Relaxed structures: Co2NiSi6

Hydrostatic pressure was applied to Co2NiSi6. The atoms and the lattice relaxed at each pressure.

Co2NiSi6 (P-3m1), at 4 GPa, relaxed in r2SCAN (VASP):
{"group": "P-3m1", "cell": {"a": 3.734, "c": 9.199}, "sites": [["Co", "2d", "1/3", "2/3", 0.6678], ["Ni", "1a", 0, 0, 0], ["Si", "2c", 0, 0, 0.2544], ["Si", "2d", "1/3", "2/3", 0.4189], ["Si", "2d", "1/3", "2/3", 0.9125]]}

Co2NiSi6 (P-3m1), at 8 GPa, relaxed in r2SCAN (VASP):
{"group": "P-3m1", "cell": {"a": 3.711, "c": 9.142}, "sites": [["Co", "2d", "1/3", "2/3", 0.6678], ["Ni", "1a", 0, 0, 0], ["Si", "2c", 0, 0, 0.2543], ["Si", "2d", "1/3", "2/3", 0.4188], ["Si", "2d", "1/3", "2/3", 0.9126]]}

Co2NiSi6 (P-3m1), at 12 GPa, relaxed in r2SCAN (VASP):
{"group": "P-3m1", "cell": {"a": 3.691, "c": 9.09}, "sites": [["Co", "2d", "1/3", "2/3", 0.6678], ["Ni", "1a", 0, 0, 0], ["Si", "2c", 0, 0, 0.2542], ["Si", "2d", "1/3", "2/3", 0.4188], ["Si", "2d", "1/3", "2/3", 0.9127]]}

Co2NiSi6 (P-3m1), at 12 GPa, relaxed in PBEsol (Quantum ESPRESSO):
{"group": "P-3m1", "cell": {"a": 3.688, "c": 9.089}, "sites": [["Co", "2d", "1/3", "2/3", 0.6677], ["Ni", "1a", 0, 0, 0], ["Si", "2c", 0, 0, 0.2543], ["Si", "2d", "1/3", "2/3", 0.4188], ["Si", "2d", "1/3", "2/3", 0.9125]]}

Co2NiSi6 (P-3m1), at 16 GPa, relaxed in r2SCAN (VASP):
{"group": "P-3m1", "cell": {"a": 3.671, "c": 9.042}, "sites": [["Co", "2d", "1/3", "2/3", 0.6679], ["Ni", "1a", 0, 0, 0], ["Si", "2c", 0, 0, 0.254], ["Si", "2d", "1/3", "2/3", 0.4188], ["Si", "2d", "1/3", "2/3", 0.9128]]}

Co2NiSi6 (P-3m1), at 16 GPa, relaxed in PBEsol (Quantum ESPRESSO):
{"group": "P-3m1", "cell": {"a": 3.668, "c": 9.041}, "sites": [["Co", "2d", "1/3", "2/3", 0.6677], ["Ni", "1a", 0, 0, 0], ["Si", "2c", 0, 0, 0.2542], ["Si", "2d", "1/3", "2/3", 0.4187], ["Si", "2d", "1/3", "2/3", 0.9125]]}
